Relaxed structures: WMoGeSi3

In WMoGeSi3, every W atom was replaced by Ti or V. Each began in the structure of WMoGeSi3, and the atoms and the lattice relaxed within its symmetry.

WMoGeSi3 (Amm2), relaxed in WC (Quantum ESPRESSO):
{"group": "Amm2", "cell": {"a": 4.568, "b": 4.572, "c": 7.925}, "sites": [["Ge", "2b", 0.5, 0, 0.1657], ["Mo", "2a", 0, 0, 0.9963], ["Si", "2a", 0, 0, 0.3378], ["Si", "2a", 0, 0, 0.6644], ["Si", "2b", 0.5, 0, 0.8352], ["W", "2b", 0.5, 0, 0.5006]]}

TiMoGeSi3 (Amm2), relaxed in PBEsol (VASP):
{"group": "Amm2", "cell": {"a": 4.557, "b": 4.571, "c": 8.042}, "sites": [["Ge", "2b", 0.5, 0, 0.1691], ["Mo", "2a", 0, 0, 0.9969], ["Si", "2a", 0, 0, 0.3385], ["Si", "2a", 0, 0, 0.664], ["Si", "2b", 0.5, 0, 0.8311], ["Ti", "2b", 0.5, 0, 0.5005]]}

VMoGeSi3 (Amm2), relaxed in r2SCAN (VASP):
{"group": "Amm2", "cell": {"a": 4.524, "b": 4.53, "c": 7.875}, "sites": [["Ge", "2b", 0.5, 0, 0.1679], ["Mo", "2a", 0, 0, 0.9968], ["Si", "2a", 0, 0, 0.3402], ["Si", "2a", 0, 0, 0.6621], ["Si", "2b", 0.5, 0, 0.8326], ["V", "2b", 0.5, 0, 0.5004]]}

VMoGeSi3 (Amm2), relaxed in PBEsol (VASP):
{"group": "Amm2", "cell": {"a": 4.507, "b": 4.51, "c": 7.878}, "sites": [["Ge", "2b", 0.5, 0, 0.1678], ["Mo", "2a", 0, 0, 0.9969], ["Si", "2a", 0, 0, 0.3399], ["Si", "2a", 0, 0, 0.6623], ["Si", "2b", 0.5, 0, 0.8327], ["V", "2b", 0.5, 0, 0.5004]]}

VMoGeSi3 (Amm2), relaxed in WC (Quantum ESPRESSO):
{"group": "Amm2", "cell": {"a": 4.515, "b": 4.519, "c": 7.889}, "sites": [["Ge", "2b", 0.5, 0, 0.1677], ["Mo", "2a", 0, 0, 0.9968], ["Si", "2a", 0, 0, 0.3401], ["Si", "2a", 0, 0, 0.6621], ["Si", "2b", 0.5, 0, 0.8327], ["V", "2b", 0.5, 0, 0.5005]]}
